Relaxed structures: SiC

The amount of B in SiC was varied, by putting it in place of one C atom (site 1 of 4) in cells of 64 and 16 atoms. In each cell the atoms and the lattice relaxed.

B substituting for C (site 1 of 4) in SiC (P63mc), 3.12% B, relaxed in PBE:
{"group": "P3m1", "cell": {"a": 6.199, "c": 20.332}, "sites": [["B", "1a", 0, 0, 0.3425], ["C", "1a", 0, 0, 0.7189], ["C", "1a", 0, 0, 0.9685], ["C", "1b", "1/3", "2/3", 0.0918], ["C", "1b", "1/3", "2/3", 0.5957], ["C", "1c", "2/3", "1/3", 0.2186], ["C", "1c", "2/3", "1/3", 0.4691], ["C", "1c", "2/3", "1/3", 0.8438], ["C", "3d", 0.1667, 0.3333, 0.844], ["C", "3d", 0.1682, 0.3363, 0.471], ["C", "3d", 0.1683, 0.3366, 0.2166], ["C", "3d", 0.3336, 0.1668, 0.093], ["C", "3d", 0.3338, 0.1669, 0.5945], ["C", "3d", 0.5, 0.0001, 0.9681], ["C", "3d", 0.5001, 0.0001, 0.344], ["C", "3d", 0.5001, 0.0002, 0.7192], ["Si", "1a", 0, 0, 0.2466], ["Si", "1a", 0, 0, 0.6255], ["Si", "1a", 0, 0, 0.8751], ["Si", "1b", "1/3", "2/3", 0.503], ["Si", "1b", "1/3", "2/3", 0.999], ["Si", "1c", "2/3", "1/3", 0.1244], ["Si", "1c", "2/3", "1/3", 0.3754], ["Si", "1c", "2/3", "1/3", 0.7505], ["Si", "3d", 0.0012, 0.5006, 0.2494], ["Si", "3d", 0.1666, 0.3332, 0.7504], ["Si", "3d", 0.1675, 0.335, 0.1236], ["Si", "3d", 0.1699, 0.3398, 0.3779], ["Si", "3d", 0.3338, 0.1669, 0.9995], ["Si", "3d", 0.3339, 0.1669, 0.5011], ["Si", "3d", 0.5001, 0.0003, 0.626], ["Si", "3d", 0.5002, 0.0005, 0.8749]]}

B substituting for C (site 1 of 4) in SiC (P63mc), 12.5% B, relaxed in PBE:
16
Lattice="1.5513 0 2.687 1.5513 0 -2.687 0 20.6602 0" pbc="T T T"
Si 1.551 5.005 -0.896
B 1.551 7.023 -0.896
Si 1.551 13.006 -0.896
C 1.551 14.896 -0.896
Si 1.551 18.069 -0.896
C 1.551 19.96 -0.896
C 0 1.828 0
Si 0 10.478 0
C 0 12.369 0
Si 0 20.597 0
Si 1.551 2.465 0.896
C 1.551 4.354 0.896
Si 1.551 7.954 0.896
C 1.551 9.843 0.896
Si 1.551 15.538 0.896
C 1.551 17.434 0.896
